Relaxed structures: In4Te2SeS

In In4Te2SeS, every In atom was replaced by Al or Ga. Each began in the structure of In4Te2SeS, and the atoms and the lattice relaxed within its symmetry.

In4Te2SeS (R3m), relaxed in vdW-DF-C09 (SIESTA):
{"group": "R3m", "cell": {"a": 4.164, "c": 50.257}, "sites": [["In", "3a", 0, 0, 0.0493], ["In", "3a", 0, 0, 0.5059], ["In", "3a", 0, 0, 0.5614], ["In", "3a", 0, 0, 0.9937], ["S", "3a", 0, 0, 0.3064], ["Se", "3a", 0, 0, 0.9191], ["Te", "3a", 0, 0, 0.4124], ["Te", "3a", 0, 0, 0.8094]]}

Al4Te2SeS (R3m), relaxed in HSE06+D3 (VASP):
{"group": "R3m", "cell": {"a": 3.861, "c": 50.982}, "sites": [["Al", "3a", 0, 0, 0.0473], ["Al", "3a", 0, 0, 0.5079], ["Al", "3a", 0, 0, 0.5582], ["Al", "3a", 0, 0, 0.997], ["S", "3a", 0, 0, 0.3128], ["Se", "3a", 0, 0, 0.9127], ["Te", "3a", 0, 0, 0.4073], ["Te", "3a", 0, 0, 0.8145]]}

Al4Te2SeS (R3m), relaxed in vdW-DF-C09 (SIESTA):
{"group": "R3m", "cell": {"a": 3.884, "c": 49.497}, "sites": [["Al", "3a", 0, 0, 0.0479], ["Al", "3a", 0, 0, 0.5073], ["Al", "3a", 0, 0, 0.5594], ["Al", "3a", 0, 0, 0.9957], ["S", "3a", 0, 0, 0.3102], ["Se", "3a", 0, 0, 0.9155], ["Te", "3a", 0, 0, 0.4095], ["Te", "3a", 0, 0, 0.8123]]}

Ga4Te2SeS (R3m), relaxed in HSE06+D3 (VASP):
{"group": "R3m", "cell": {"a": 3.884, "c": 49.656}, "sites": [["Ga", "3a", 0, 0, 0.0022], ["Ga", "3a", 0, 0, 0.4426], ["Ga", "3a", 0, 0, 0.4918], ["Ga", "3a", 0, 0, 0.9529], ["S", "3a", 0, 0, 0.6874], ["Se", "3a", 0, 0, 0.0873], ["Te", "3a", 0, 0, 0.1855], ["Te", "3a", 0, 0, 0.5926]]}

Ga4Te2SeS (R3m), relaxed in vdW-DF-C09 (SIESTA):
{"group": "R3m", "cell": {"a": 3.923, "c": 48.133}, "sites": [["Ga", "3a", 0, 0, 0.0474], ["Ga", "3a", 0, 0, 0.5079], ["Ga", "3a", 0, 0, 0.5588], ["Ga", "3a", 0, 0, 0.9964], ["S", "3a", 0, 0, 0.3098], ["Se", "3a", 0, 0, 0.9155], ["Te", "3a", 0, 0, 0.4091], ["Te", "3a", 0, 0, 0.8127]]}
